Relaxed structures: MoSSe

Sheets with different numbers of (0001) layers were taken from layered MoSSe, stacked as in the bulk. Indices refer to the conventional cell of the ordered crystal (P-3m1). Each sheet stands free in vacuum, and its atoms and in-plane lattice relaxed.

MoSSe (P-3m1), relaxed in PBE+D3(BJ) (VASP):
{"group": "P-3m1", "cell": {"a": 3.219, "c": 12.456}, "sites": [["Mo", "2c", 0, 0, 0.2636], ["S", "2d", "1/3", "2/3", 0.6139], ["Se", "2d", "1/3", "2/3", 0.8735]]}

A sheet of MoSSe (P-3m1), 1 layer, relaxed in PBE+D3(BJ) (VASP):
3
Lattice="3.2165 0 0 -1.6082 2.7856 0 0 0 16.2341" pbc="T T F"
Se 1.608 0.929 6.495
Mo 0 0 8.207
S 1.608 0.929 9.74

A sheet of MoSSe (P-3m1), 2 layers, relaxed in PBE+D3(BJ) (VASP):
6
Lattice="3.218 0 0 -1.609 2.7869 0 0 0 22.3056" pbc="T T F"
Se 1.609 0.929 6.478
Mo 0 0 8.19
S 1.609 0.929 9.717
S 0 1.858 12.588
Mo 0 0 14.116
Se 0 1.858 15.828

A sheet of MoSSe (P-3m1), 3 layers, relaxed in PBE+D3(BJ) (VASP):
9
Lattice="3.2177 0 0 -1.6088 2.7866 0 0 0 28.69" pbc="T T F"
Se 1.609 0.929 6.469
Mo 0 0 8.181
S 1.609 0.929 9.708
S 0 1.858 12.57
Mo 0 0 14.098
Se 0 1.858 15.806
Se 1.609 0.929 18.981
Mo 0 0 20.69
S 1.609 0.929 22.223

A sheet of MoSSe (P-3m1), 4 layers, relaxed in PBE+D3(BJ) (VASP):
12
Lattice="3.2183 0 0 -1.6091 2.7871 0 0 0 34.7615" pbc="T T F"
Se 1.609 0.929 6.468
Mo 0 0 8.18
S 1.609 0.929 9.707
S 0 1.858 12.564
Mo 0 0 14.091
Se 0 1.858 15.799
Se 1.609 0.929 18.962
Mo 0 0 20.67
S 1.609 0.929 22.198
S 0 1.858 25.055
Mo 0 0 26.582
Se 0 1.858 28.294
